Relaxed structures: Mn5Al

One point defect at a time was put into Mn5Al: Mn vacancy (site 1 of 3); Mn vacancy (site 2 of 3). The perfect cell has 36 atoms. Its lattice was held, and the atoms relaxed.

A neutral Mn vacancy (site 1 of 3) in Mn5Al (Cmmm), 36-atom cell, spin-polarized, relaxed in PBEsol:
{"group": "Immm", "cell": {"a": 7.771, "b": 8.799, "c": 11.644}, "sites": [["Al", "4f", 0.2489, 0, 0.5], ["Al", "8m", 0.2489, 0.5, 0.3321], ["Mn", "2b", 0, 0.5, 0.5], ["Mn", "4g", 0, 0.3188, 0], ["Mn", "4h", 0, 0.1814, 0.5], ["Mn", "4i", 0, 0, 0.3321], ["Mn", "4j", 0, 0.5, 0.1643], ["Mn", "8l", 0, 0.1734, 0.1658], ["Mn", "8l", 0, 0.3229, 0.3298], ["Mn", "8n", 0.249, 0.1751, 0], ["Mn", "16o", 0.2477, 0.3199, 0.1653]]}

A neutral Mn vacancy (site 2 of 3) in Mn5Al (Cmmm), 36-atom cell, spin-polarized, relaxed in PBEsol (doubtful):
{"group": "Imm2", "cell": {"a": 7.771, "b": 11.644, "c": 8.799}, "sites": [["Al", "4c", 0.2319, 0, 0.9861], ["Al", "8e", 0.2494, 0.3349, 0.0017], ["Mn", "2a", 0, 0, 0.1802], ["Mn", "2a", 0, 0, 0.5135], ["Mn", "2b", 0, 0.5, 0.0137], ["Mn", "2b", 0, 0.5, 0.3295], ["Mn", "2b", 0, 0.5, 0.6649], ["Mn", "4c", 0.2473, 0.5, 0.821], ["Mn", "4c", 0.2484, 0, 0.6838], ["Mn", "4d", 0, 0.1624, 0.3252], ["Mn", "4d", 0, 0.1629, 0.6822], ["Mn", "4d", 0, 0.165, 0.9894], ["Mn", "4d", 0, 0.328, 0.5078], ["Mn", "4d", 0, 0.3282, 0.1766], ["Mn", "4d", 0, 0.3375, 0.822], ["Mn", "8e", 0.2451, 0.3285, 0.3202], ["Mn", "8e", 0.247, 0.163, 0.1747]]}
